Relaxed structures: Ta2Zr2GeSi

In Ta2Zr2GeSi, every Zr atom was replaced by Ti or Nb. Each began in the structure of Ta2Zr2GeSi, and the atoms and the lattice relaxed within its symmetry.

Ta2Zr2GeSi (P4mm), relaxed in mBEEF (VASP):
{"group": "P4mm", "cell": {"a": 3.756, "c": 7.448}, "sites": [["Ge", "1a", 0, 0, 0.3616], ["Si", "1b", 0.5, 0.5, 0.9236], ["Ta", "1a", 0, 0, 0.0098], ["Ta", "1b", 0.5, 0.5, 0.2668], ["Zr", "2c", 0, 0.5, 0.6468]]}

Ta2Zr2GeSi (P4mm), relaxed in HISS+SOC (our DFT code):
{"group": "P4mm", "cell": {"a": 3.786, "c": 7.418}, "sites": [["Ge", "1a", 0, 0, 0.3636], ["Si", "1b", 0.5, 0.5, 0.9211], ["Ta", "1a", 0, 0, 0.009], ["Ta", "1b", 0.5, 0.5, 0.2676], ["Zr", "2c", 0, 0.5, 0.647]]}

Ta2Ti2GeSi (P4mm), relaxed in mBEEF (VASP):
{"group": "P4mm", "cell": {"a": 3.582, "c": 7.253}, "sites": [["Ge", "1a", 0, 0, 0.3795], ["Si", "1b", 0.5, 0.5, 0.9064], ["Ta", "1a", 0, 0, 0.0093], ["Ta", "1b", 0.5, 0.5, 0.2649], ["Ti", "2c", 0, 0.5, 0.6476]]}

Ta2Ti2GeSi (P4mm), relaxed in HISS+SOC (our DFT code):
{"group": "P4mm", "cell": {"a": 3.603, "c": 7.227}, "sites": [["Ge", "1a", 0, 0, 0.3803], ["Si", "1b", 0.5, 0.5, 0.9045], ["Ta", "1a", 0, 0, 0.0091], ["Ta", "1b", 0.5, 0.5, 0.2667], ["Ti", "2c", 0, 0.5, 0.6473]]}

Ta2Nb2GeSi (P4mm), relaxed in mBEEF (VASP):
{"group": "P4mm", "cell": {"a": 3.702, "c": 7.15}, "sites": [["Ge", "1a", 0, 0, 0.3677], ["Nb", "2c", 0, 0.5, 0.6466], ["Si", "1b", 0.5, 0.5, 0.9174], ["Ta", "1a", 0, 0, 0.0014], ["Ta", "1b", 0.5, 0.5, 0.2755]]}

Ta2Nb2GeSi (P4mm), relaxed in HISS+SOC (our DFT code):
{"group": "P4mm", "cell": {"a": 3.719, "c": 7.158}, "sites": [["Ge", "1a", 0, 0, 0.3681], ["Nb", "2c", 0, 0.5, 0.6471], ["Si", "1b", 0.5, 0.5, 0.9158], ["Ta", "1a", 0, 0, 0.0017], ["Ta", "1b", 0.5, 0.5, 0.2755]]}

Ta2Nb2GeSi (P4mm), held on the lattice of Ta2Zr2GeSi, relaxed in r2SCAN (our DFT code):
{"group": "P4mm", "cell": {"a": 3.787, "c": 7.484}, "sites": [["Ge", "1a", 0, 0, 0.3667], ["Nb", "2c", 0, 0.5, 0.6486], ["Si", "1b", 0.5, 0.5, 0.917], ["Ta", "1a", 0, 0, 0.0019], ["Ta", "1b", 0.5, 0.5, 0.2724]]}

Ta2Nb2GeSi (P4mm), held on the lattice of Ta2Zr2GeSi, relaxed in PBEsol (our DFT code):
{"group": "P4mm", "cell": {"a": 3.755, "c": 7.444}, "sites": [["Ge", "1a", 0, 0, 0.3671], ["Nb", "2c", 0, 0.5, 0.648], ["Si", "1b", 0.5, 0.5, 0.9168], ["Ta", "1a", 0, 0, 0.0014], ["Ta", "1b", 0.5, 0.5, 0.274]]}

Ta2Nb2GeSi (P4mm), held on the lattice of Ta2Zr2GeSi, relaxed in mBEEF (VASP):
{"group": "P4mm", "cell": {"a": 3.756, "c": 7.448}, "sites": [["Ge", "1a", 0, 0, 0.3674], ["Nb", "2c", 0, 0.5, 0.6483], ["Si", "1b", 0.5, 0.5, 0.9169], ["Ta", "1a", 0, 0, 0.0024], ["Ta", "1b", 0.5, 0.5, 0.272]]}

Ta2Nb2GeSi (P4mm), held on the lattice of Ta2Zr2GeSi, relaxed in HSE06 (our DFT code):
{"group": "P4mm", "cell": {"a": 3.784, "c": 7.456}, "sites": [["Ge", "1a", 0, 0, 0.3681], ["Nb", "2c", 0, 0.5, 0.6483], ["Si", "1b", 0.5, 0.5, 0.9156], ["Ta", "1a", 0, 0, 0.0023], ["Ta", "1b", 0.5, 0.5, 0.2727]]}

Ta2Nb2GeSi (P4mm), held on the lattice of Ta2Zr2GeSi, relaxed in HISS+SOC (our DFT code):
{"group": "P4mm", "cell": {"a": 3.786, "c": 7.418}, "sites": [["Ge", "1a", 0, 0, 0.3691], ["Nb", "2c", 0, 0.5, 0.6481], ["Si", "1b", 0.5, 0.5, 0.9147], ["Ta", "1a", 0, 0, 0.0026], ["Ta", "1b", 0.5, 0.5, 0.2725]]}
